Relaxed structures: CuP2MoSe6

The Mo and Cu atoms of CuP2MoSe6 were arranged in different patterns on the sites that they share. All patterns used one cell of 20 atoms with 4 of these sites, and the atoms and the lattice relaxed.

CuP2MoSe6 (C2/c), spin-polarized, relaxed in rev-vdW-DF2 (VASP):
{"group": "C2/c", "cell": {"a": 6.267, "b": 10.993, "c": 13.311, "beta": 99.48}, "sites": [["Cu", "4e", 0, 0.0502, 0.75], ["Mo", "4e", 0, 0.4152, 0.75], ["P", "8f", 0.0313, 0.2535, 0.3347], ["Se", "8f", 0.1081, 0.2504, 0.6259], ["Se", "8f", 0.1278, 0.4266, 0.1255], ["Se", "8f", 0.1354, 0.0842, 0.1215]]}

CuP2MoSe6 (C2/m), spin-polarized, unstable to distortion according to a learned potential, relaxed in rev-vdW-DF2 (VASP):
{"group": "C2/m", "cell": {"a": 5.963, "b": 11.304, "c": 13.129, "beta": 101.45}, "sites": [["Cu", "4h", 0, 0.1524, 0.5], ["Mo", "4g", 0, 0.307, 0], ["P", "4i", 0.0262, 0.5, 0.587], ["P", "4i", 0.0363, 0, 0.087], ["Se", "4i", 0.0795, 0.5, 0.8859], ["Se", "4i", 0.0981, 0, 0.3649], ["Se", "8j", 0.1206, 0.1784, 0.8657], ["Se", "8j", 0.133, 0.3307, 0.376]]}
